Relaxed structures: CdBr2

In CdBr2, a fraction x of the Br atoms was replaced by Cl. Every composition used one cell of 12 atoms with 8 of these sites, and the atoms and the lattice relaxed.

CdBr2 (R-3m), relaxed in r2SCAN+D4 (our DFT code):
{"group": "R-3m", "cell": {"a": 3.996, "c": 38.14}, "sites": [["Br", "6c", 0, 0, 0.1257], ["Br", "6c", 0, 0, 0.2924], ["Cd", "3a", 0, 0, 0], ["Cd", "3b", 0, 0, 0.5]]}

CdBr2 (R-3m), relaxed in HSE06+D3(BJ) (our DFT code):
{"group": "R-3m", "cell": {"a": 3.965, "c": 37.007}, "sites": [["Br", "6c", 0, 0, 0.1246], ["Br", "6c", 0, 0, 0.2912], ["Cd", "3a", 0, 0, 0], ["Cd", "3b", 0, 0, 0.5]]}

CdBr2 (R-3m), relaxed in LDA (SIESTA):
{"group": "R-3m", "cell": {"a": 3.893, "c": 35.425}, "sites": [["Br", "6c", 0, 0, 0.123], ["Br", "6c", 0, 0, 0.2895], ["Cd", "3a", 0, 0, 0], ["Cd", "3b", 0, 0, 0.5]]}

Cd4Br5Cl3 (Pm), relaxed in rVV10 (our DFT code):
{"group": "Pm", "cell": {"a": 6.896, "b": 3.996, "c": 12.358, "beta": 99.89}, "sites": [["Br", "1a", 0.8799, 0, 0.6277], ["Br", "1b", 0.2027, 0.5, 0.1341], ["Br", "1b", 0.3767, 0.5, 0.6288], ["Br", "1b", 0.6304, 0.5, 0.3635], ["Br", "1b", 0.7874, 0.5, 0.8705], ["Cd", "1a", 0.503, 0, 0.4964], ["Cd", "1a", 0.9957, 0, 0.0022], ["Cd", "1b", 0.005, 0.5, 0.4943], ["Cd", "1b", 0.4948, 0.5, 0.002], ["Cl", "1a", 0.1337, 0, 0.3774], ["Cl", "1a", 0.2927, 0, 0.8843], ["Cl", "1a", 0.6979, 0, 0.1189]]}

Cd4Br5Cl3 (Pm), relaxed in r2SCAN+D4 (our DFT code):
{"group": "Pm", "cell": {"a": 6.808, "b": 3.943, "c": 12.621, "beta": 99.5}, "sites": [["Br", "1a", 0.8773, 0, 0.6227], ["Br", "1b", 0.2004, 0.5, 0.1291], ["Br", "1b", 0.3761, 0.5, 0.6237], ["Br", "1b", 0.6324, 0.5, 0.3685], ["Br", "1b", 0.7892, 0.5, 0.875], ["Cd", "1a", 0.5031, 0, 0.4961], ["Cd", "1a", 0.9953, 0, 0.0019], ["Cd", "1b", 0.0054, 0.5, 0.495], ["Cd", "1b", 0.4947, 0.5, 0.0019], ["Cl", "1a", 0.1359, 0, 0.3828], ["Cl", "1a", 0.2941, 0, 0.8893], ["Cl", "1a", 0.696, 0, 0.1139]]}

Cd4Br5Cl3 (Pm), relaxed in HSE06+D3(BJ) (our DFT code):
{"group": "Pm", "cell": {"a": 6.767, "b": 3.92, "c": 12.268, "beta": 99.78}, "sites": [["Br", "1a", 0.8792, 0, 0.6257], ["Br", "1b", 0.2017, 0.5, 0.1319], ["Br", "1b", 0.3765, 0.5, 0.627], ["Br", "1b", 0.631, 0.5, 0.3659], ["Br", "1b", 0.7881, 0.5, 0.8722], ["Cd", "1a", 0.5033, 0, 0.4967], ["Cd", "1a", 0.9955, 0, 0.0019], ["Cd", "1b", 0.0051, 0.5, 0.4944], ["Cd", "1b", 0.4946, 0.5, 0.0017], ["Cl", "1a", 0.1347, 0, 0.3796], ["Cl", "1a", 0.293, 0, 0.886], ["Cl", "1a", 0.6973, 0, 0.1169]]}

Cd4Br3Cl5 (Pm), relaxed in rVV10 (our DFT code):
{"group": "Pm", "cell": {"a": 6.828, "b": 3.957, "c": 12.123, "beta": 99.97}, "sites": [["Br", "1b", 0.3662, 0.5, 0.6345], ["Br", "1b", 0.618, 0.5, 0.3629], ["Br", "1b", 0.7992, 0.5, 0.869], ["Cd", "1a", 0.0083, 0, 0.0057], ["Cd", "1a", 0.494, 0, 0.4993], ["Cd", "1b", 0.5057, 0.5, 0.0042], ["Cd", "1b", 0.9938, 0.5, 0.4959], ["Cl", "1a", 0.1237, 0, 0.3755], ["Cl", "1a", 0.3028, 0, 0.8846], ["Cl", "1a", 0.7107, 0, 0.1244], ["Cl", "1a", 0.8671, 0, 0.6183], ["Cl", "1b", 0.2104, 0.5, 0.1255]]}

Cd4Br3Cl5 (Pm), relaxed in r2SCAN+D4 (our DFT code):
{"group": "Pm", "cell": {"a": 6.741, "b": 3.905, "c": 12.382, "beta": 99.56}, "sites": [["Br", "1b", 0.3652, 0.5, 0.6293], ["Br", "1b", 0.6194, 0.5, 0.3674], ["Br", "1b", 0.8012, 0.5, 0.874], ["Cd", "1a", 0.0087, 0, 0.0053], ["Cd", "1a", 0.4933, 0, 0.4986], ["Cd", "1b", 0.5063, 0.5, 0.0045], ["Cd", "1b", 0.9933, 0.5, 0.4967], ["Cl", "1a", 0.1249, 0, 0.3811], ["Cl", "1a", 0.3055, 0, 0.8894], ["Cl", "1a", 0.7098, 0, 0.1198], ["Cl", "1a", 0.8635, 0, 0.6133], ["Cl", "1b", 0.209, 0.5, 0.1207]]}

Cd4Br3Cl5 (Pm), relaxed in HSE06+D3(BJ) (our DFT code):
{"group": "Pm", "cell": {"a": 6.709, "b": 3.888, "c": 12.044, "beta": 99.84}, "sites": [["Br", "1b", 0.3657, 0.5, 0.6322], ["Br", "1b", 0.6186, 0.5, 0.3652], ["Br", "1b", 0.8002, 0.5, 0.8711], ["Cd", "1a", 0.0084, 0, 0.0057], ["Cd", "1a", 0.494, 0, 0.4994], ["Cd", "1b", 0.5058, 0.5, 0.0039], ["Cd", "1b", 0.9937, 0.5, 0.4962], ["Cl", "1a", 0.1246, 0, 0.378], ["Cl", "1a", 0.3034, 0, 0.8864], ["Cl", "1a", 0.71, 0, 0.1222], ["Cl", "1a", 0.8659, 0, 0.6162], ["Cl", "1b", 0.2098, 0.5, 0.1235]]}

Cd4Br3Cl5 (Pm), relaxed in LDA (SIESTA):
{"group": "Pm", "cell": {"a": 6.579, "b": 3.816, "c": 11.444, "beta": 100.27}, "sites": [["Br", "1b", 0.3671, 0.5, 0.6384], ["Br", "1b", 0.6156, 0.5, 0.3594], ["Br", "1b", 0.7982, 0.5, 0.8655], ["Cd", "1a", 0.0078, 0, 0.0073], ["Cd", "1a", 0.4957, 0, 0.5007], ["Cd", "1b", 0.5043, 0.5, 0.0039], ["Cd", "1b", 0.9944, 0.5, 0.4936], ["Cl", "1a", 0.1242, 0, 0.3703], ["Cl", "1a", 0.2992, 0, 0.8804], ["Cl", "1a", 0.7103, 0, 0.1287], ["Cl", "1a", 0.8718, 0, 0.6214], ["Cl", "1b", 0.2113, 0.5, 0.1305]]}

Cd4BrCl7 (Pm), relaxed in rVV10 (our DFT code):
{"group": "Pm", "cell": {"a": 6.773, "b": 3.915, "c": 11.88, "beta": 100.94}, "sites": [["Br", "1b", 0.3781, 0.5, 0.6338], ["Cd", "1a", 0.001, 0, 0.0035], ["Cd", "1a", 0.4989, 0, 0.493], ["Cd", "1b", 0.5012, 0.5, 0.0029], ["Cd", "1b", 0.9972, 0.5, 0.4954], ["Cl", "1a", 0.1224, 0, 0.37], ["Cl", "1a", 0.2921, 0, 0.8793], ["Cl", "1a", 0.7086, 0, 0.1267], ["Cl", "1a", 0.8729, 0, 0.6201], ["Cl", "1b", 0.2093, 0.5, 0.1271], ["Cl", "1b", 0.6243, 0.5, 0.3695], ["Cl", "1b", 0.7941, 0.5, 0.8786]]}

Cd4BrCl7 (Pm), relaxed in r2SCAN+D4 (our DFT code):
{"group": "Pm", "cell": {"a": 6.686, "b": 3.864, "c": 12.127, "beta": 100.57}, "sites": [["Br", "1b", 0.3764, 0.5, 0.6293], ["Cd", "1a", 0.001, 0, 0.0034], ["Cd", "1a", 0.499, 0, 0.4937], ["Cd", "1b", 0.5011, 0.5, 0.0029], ["Cd", "1b", 0.9972, 0.5, 0.4951], ["Cl", "1a", 0.1246, 0, 0.3748], ["Cl", "1a", 0.294, 0, 0.8838], ["Cl", "1a", 0.7071, 0, 0.1222], ["Cl", "1a", 0.8714, 0, 0.6149], ["Cl", "1b", 0.2076, 0.5, 0.1224], ["Cl", "1b", 0.6252, 0.5, 0.3743], ["Cl", "1b", 0.7953, 0.5, 0.8834]]}

Cd4BrCl7 (Pm), relaxed in HSE06+D3(BJ) (our DFT code):
{"group": "Pm", "cell": {"a": 6.664, "b": 3.851, "c": 11.813, "beta": 100.82}, "sites": [["Br", "1b", 0.3775, 0.5, 0.6316], ["Cd", "1a", 0.0009, 0, 0.0031], ["Cd", "1a", 0.4988, 0, 0.4932], ["Cd", "1b", 0.5011, 0.5, 0.0027], ["Cd", "1b", 0.9973, 0.5, 0.4958], ["Cl", "1a", 0.1234, 0, 0.3727], ["Cl", "1a", 0.2929, 0, 0.8812], ["Cl", "1a", 0.7078, 0, 0.1243], ["Cl", "1a", 0.8721, 0, 0.618], ["Cl", "1b", 0.2084, 0.5, 0.1247], ["Cl", "1b", 0.625, 0.5, 0.3721], ["Cl", "1b", 0.7947, 0.5, 0.8806]]}

CdCl2 (R-3m), relaxed in r2SCAN+D4 (our DFT code):
{"group": "R-3m", "cell": {"a": 3.843, "c": 35.298}, "sites": [["Cd", "3a", 0, 0, 0], ["Cd", "3b", 0, 0, 0.5], ["Cl", "6c", 0, 0, 0.1261], ["Cl", "6c", 0, 0, 0.2927]]}

CdCl2 (R-3m), relaxed in HSE06+D3(BJ) (our DFT code):
{"group": "R-3m", "cell": {"a": 3.833, "c": 34.384}, "sites": [["Cd", "3a", 0, 0, 0], ["Cd", "3b", 0, 0, 0.5], ["Cl", "6c", 0, 0, 0.1253], ["Cl", "6c", 0, 0, 0.292]]}

CdCl2 (started in R-3m), relaxed in LDA (SIESTA):
{"group": "C2/m", "cell": {"a": 6.512, "b": 3.76, "c": 11.039, "beta": 101.42}, "sites": [["Cd", "2a", 0, 0, 0], ["Cd", "2d", 0, 0.5, 0.5], ["Cl", "4i", 0.1228, 0, 0.3692], ["Cl", "4i", 0.2106, 0.5, 0.1312]]}
